Relaxed structures: Hf4C3N

In Hf4C3N, one C atom in 12 was replaced by B, O or P. All runs used one cell of 32 atoms, in which the atoms and the lattice relaxed.

B substituting for C in Hf4C3N (Pm-3m), 1 in 12, relaxed in PBE (VASP):
{"group": "I4/mmm", "cell": {"a": 9.258, "c": 9.259}, "sites": [["B", "2a", 0, 0, 0], ["C", "2b", 0, 0, 0.5], ["C", "4c", 0, 0.5, 0], ["C", "16n", 0, 0.2505, 0.2507], ["Hf", "4d", 0, 0.5, 0.25], ["Hf", "4e", 0, 0, 0.2529], ["Hf", "8f", 0.25, 0.25, 0.25], ["Hf", "8i", 0, 0.2525, 0], ["Hf", "8j", 0, 0.2502, 0.5], ["N", "8h", 0.2492, 0.2492, 0.5]]}

O substituting for C in Hf4C3N (Pm-3m), 1 in 12, relaxed in PBE (VASP):
{"group": "I4/mmm", "cell": {"a": 9.233, "c": 9.227}, "sites": [["C", "2b", 0, 0, 0.5], ["C", "4c", 0, 0.5, 0], ["C", "16n", 0, 0.2487, 0.2482], ["Hf", "4d", 0, 0.5, 0.25], ["Hf", "4e", 0, 0, 0.2558], ["Hf", "8f", 0.25, 0.25, 0.25], ["Hf", "8i", 0, 0.2582, 0], ["Hf", "8j", 0, 0.2494, 0.5], ["N", "8h", 0.2481, 0.2481, 0], ["O", "2a", 0, 0, 0]]}

P substituting for C in Hf4C3N (Pm-3m), 1 in 12, relaxed in PBE (VASP):
{"group": "I4/mmm", "cell": {"a": 9.324, "c": 9.317}, "sites": [["C", "2b", 0, 0, 0.5], ["C", "4c", 0, 0.5, 0], ["C", "16n", 0, 0.2508, 0.2508], ["Hf", "4d", 0, 0.5, 0.25], ["Hf", "4e", 0, 0, 0.2625], ["Hf", "8f", 0.25, 0.25, 0.25], ["Hf", "8i", 0, 0.2633, 0], ["Hf", "8j", 0, 0.2502, 0.5], ["N", "8h", 0.249, 0.249, 0.5], ["P", "2a", 0, 0, 0]]}
